Relaxed structures: Zr2CN

Biaxial strain was applied to Zr2CN in the (0001) plane. Positive strain is tensile. Indices refer to the conventional cell of the ordered crystal (R-3m). On the cubic axes of the simpler crystal in which C and N aren't told apart, (0001) is of the type {111}. The atoms and the rest of the lattice relaxed, so that the only stress is the imposed one.

Zr2CN (R-3m), +0.5% biaxial strain in the (0001) plane, relaxed in PBE (VASP):
{"group": "R-3m", "cell": {"a": 3.308, "c": 16.093}, "sites": [["C", "3a", 0, 0, 0], ["N", "3b", 0, 0, 0.5], ["Zr", "6c", 0, 0, 0.2509]]}

Zr2CN (R-3m), +1% biaxial strain in the (0001) plane, relaxed in PBE (VASP):
{"group": "R-3m", "cell": {"a": 3.324, "c": 16.045}, "sites": [["C", "3a", 0, 0, 0], ["N", "3b", 0, 0, 0.5], ["Zr", "6c", 0, 0, 0.2508]]}

Zr2CN (R-3m), +1.5% biaxial strain in the (0001) plane, relaxed in PBE (VASP):
{"group": "R-3m", "cell": {"a": 3.341, "c": 15.998}, "sites": [["C", "3a", 0, 0, 0], ["N", "3b", 0, 0, 0.5], ["Zr", "6c", 0, 0, 0.2508]]}

Zr2CN (R-3m), +1.5% biaxial strain in the (0001) plane, other dimensions held, relaxed in PBE (VASP):
{"group": "R-3m", "cell": {"a": 3.341, "c": 16.141}, "sites": [["C", "3a", 0, 0, 0], ["N", "3b", 0, 0, 0.5], ["Zr", "6c", 0, 0, 0.2509]]}
